Orthorhombic LiBiZr2Se6 from first principles

LiBiZr2Se6 was built from LiBiZr2O6 (Pmm2; itself made from PbTiO3 by substitution) by replacing O by Se.

How was it computed?
The geometry is from PBEsol (VASP, 520 eV cutoff) under symmetry constraints. Single-point runs followed with the hybrid HSE06@PBE (GPAW) and r2SCAN (VASP).

Computing times, on virtual CPUs of a shared server
Method | k-points | One run
PBEsol (VASP) | 5×3×5 | not given
r2SCAN (VASP) | 5×3×5 | not given
HSE06@PBE (GPAW) | 3×1×3 | 59 s on 4 CPUs
One run is the wall time to compute the 10-atom cell from scratch, at fixed geometry with those k-points, plus any analysis of its bands, orbitals and charges, which differs between methods.

A machine-learned potential finds that this structure, once disturbed, distorts and gains at least 91 meV per atom. Spin-orbit coupling is left out of the properties listed below, though the crystal holds Bi.

Where are the atoms?
data_LiBiZr2Se6
_symmetry_space_group_name_H-M 'Pmm2'
_symmetry_Int_Tables_number 25
_cell_length_a 5.16
_cell_length_b 10.337
_cell_length_c 5.335
_cell_angle_alpha 90
_cell_angle_beta 90
_cell_angle_gamma 90
loop_
_atom_site_label
_atom_site_fract_x
_atom_site_fract_y
_atom_site_fract_z
Li1 0 0.5 0.6663
Se1 0.5 0 0.612
Se2 0 0.2067 0.5233
Se3 0.5 0.2483 0.9943
Se4 0.5 0.5 0.5456
Zr1 0.5 0.253 0.451
Bi1 0 0 0.8586

Li has 4 Se at 2.66 to 3.13 Å; Zr has 6 Se at 2.44 to 2.90 Å; Bi has 4 Se at 2.79 to 2.90 Å.

What does the calculation predict?
Property | Method and value
Band gap (eV) | PBEsol gives 0.32, HSE06@PBE gives 1.18, r2SCAN gives 0.60
Formation energy (eV/atom) | PBEsol gives −0.834
Volume per atom (Å³) | PBEsol gives 28.45

In PBEsol the gap is indirect; the valence edge is mainly Se p; the conduction edge is mainly Zr d and Bi p. The machine-learned potential MACE-MPA-0+D3(BJ) has no result, as it relaxes the crystal to another structure.